Relaxed structures: CuAlO2

In CuAlO2, a fraction x of the Cu atoms was replaced by Ag. Every composition used one cell of 16 atoms with 4 of these sites, and the atoms and the lattice relaxed.

CuAlO2 (R-3m), relaxed in r2SCAN+D4:
{"group": "R-3m", "cell": {"a": 2.835, "c": 16.914}, "sites": [["Al", "3b", 0, 0, 0.5], ["Cu", "3a", 0, 0, 0], ["O", "6c", 0, 0, 0.1097]]}

Cu3AgAl4O8 (R-3m), relaxed in PBEsol:
{"group": "R-3m", "cell": {"a": 5.714, "c": 17.254}, "sites": [["Ag", "3a", 0, 0, 0], ["Al", "3b", 0, 0, 0.5], ["Al", "9d", 0, 0.5, 0.5], ["Cu", "9e", 0, 0.5, 0], ["O", "6c", 0, 0, 0.1165], ["O", "18h", 0.003, 0.5015, 0.1088]]}

Cu3AgAl4O8 (R-3m), relaxed in r2SCAN:
{"group": "R-3m", "cell": {"a": 5.706, "c": 17.313}, "sites": [["Ag", "3a", 0, 0, 0], ["Al", "3b", 0, 0, 0.5], ["Al", "9d", 0, 0.5, 0.5], ["Cu", "9e", 0, 0.5, 0], ["O", "6c", 0, 0, 0.1171], ["O", "18h", 0.0034, 0.5017, 0.109]]}

Cu3AgAl4O8 (R-3m), relaxed in r2SCAN+D4:
{"group": "R-3m", "cell": {"a": 5.686, "c": 17.281}, "sites": [["Ag", "3a", 0, 0, 0], ["Al", "3b", 0, 0, 0.5], ["Al", "9d", 0, 0.5, 0.5], ["Cu", "9e", 0, 0.5, 0], ["O", "6c", 0, 0, 0.117], ["O", "18h", 0.0033, 0.5016, 0.109]]}

CuAgAl2O4 (P2/m), relaxed in HSE06:
{"group": "P2/m", "cell": {"a": 4.971, "b": 2.871, "c": 6.102, "beta": 105.48}, "sites": [["Ag", "1a", 0, 0, 0], ["Al", "1f", 0, 0.5, 0.5], ["Al", "1g", 0.5, 0, 0.5], ["Cu", "1e", 0.5, 0.5, 0], ["O", "2m", 0.1204, 0, 0.3485], ["O", "2n", 0.3938, 0.5, 0.6746]]}

CuAgAl2O4 (P2/m), relaxed in PBEsol:
{"group": "P2/m", "cell": {"a": 4.961, "b": 2.865, "c": 6.09, "beta": 105.51}, "sites": [["Ag", "1a", 0, 0, 0], ["Al", "1f", 0, 0.5, 0.5], ["Al", "1g", 0.5, 0, 0.5], ["Cu", "1e", 0.5, 0.5, 0], ["O", "2m", 0.1197, 0, 0.3473], ["O", "2n", 0.3941, 0.5, 0.6757]]}

CuAgAl2O4 (P2/m), relaxed in r2SCAN:
{"group": "P2/m", "cell": {"a": 4.956, "b": 2.862, "c": 6.112, "beta": 105.39}, "sites": [["Ag", "1a", 0, 0, 0], ["Al", "1f", 0, 0.5, 0.5], ["Al", "1g", 0.5, 0, 0.5], ["Cu", "1e", 0.5, 0.5, 0], ["O", "2m", 0.1208, 0, 0.349], ["O", "2n", 0.3941, 0.5, 0.6752]]}

CuAgAl2O4 (P2/m), relaxed in r2SCAN+D4:
{"group": "P2/m", "cell": {"a": 4.939, "b": 2.852, "c": 6.099, "beta": 105.36}, "sites": [["Ag", "1a", 0, 0, 0], ["Al", "1f", 0, 0.5, 0.5], ["Al", "1g", 0.5, 0, 0.5], ["Cu", "1e", 0.5, 0.5, 0], ["O", "2m", 0.1206, 0, 0.3486], ["O", "2n", 0.394, 0.5, 0.6754]]}

CuAg3Al4O8 (R-3m), relaxed in PBEsol:
{"group": "R-3m", "cell": {"a": 5.746, "c": 17.948}, "sites": [["Ag", "9d", 0, 0.5, 0.5], ["Al", "3a", 0, 0, 0], ["Al", "9e", 0, 0.5, 0], ["Cu", "3b", 0, 0, 0.5], ["O", "6c", 0, 0, 0.3926], ["O", "18h", 0.0032, 0.5016, 0.385]]}

CuAg3Al4O8 (R-3m), relaxed in r2SCAN:
{"group": "R-3m", "cell": {"a": 5.741, "c": 18.039}, "sites": [["Ag", "9e", 0, 0.5, 0], ["Al", "3b", 0, 0, 0.5], ["Al", "9d", 0, 0.5, 0.5], ["Cu", "3a", 0, 0, 0], ["O", "6c", 0, 0, 0.1074], ["O", "18h", 0.0035, 0.5018, 0.8845]]}

CuAg3Al4O8 (R-3m), relaxed in r2SCAN+D4:
{"group": "R-3m", "cell": {"a": 5.721, "c": 18.0}, "sites": [["Ag", "9e", 0, 0.5, 0], ["Al", "3b", 0, 0, 0.5], ["Al", "9d", 0, 0.5, 0.5], ["Cu", "3a", 0, 0, 0], ["O", "6c", 0, 0, 0.1074], ["O", "18h", 0.0035, 0.5017, 0.8846]]}

AgAlO2 (R-3m), relaxed in HSE06:
{"group": "R-3m", "cell": {"a": 2.888, "c": 18.329}, "sites": [["Ag", "3a", 0, 0, 0], ["Al", "3b", 0, 0, 0.5], ["O", "6c", 0, 0, 0.1147]]}

AgAlO2 (R-3m), relaxed in r2SCAN+D4:
{"group": "R-3m", "cell": {"a": 2.87, "c": 18.348}, "sites": [["Ag", "3a", 0, 0, 0], ["Al", "3b", 0, 0, 0.5], ["O", "6c", 0, 0, 0.1147]]}
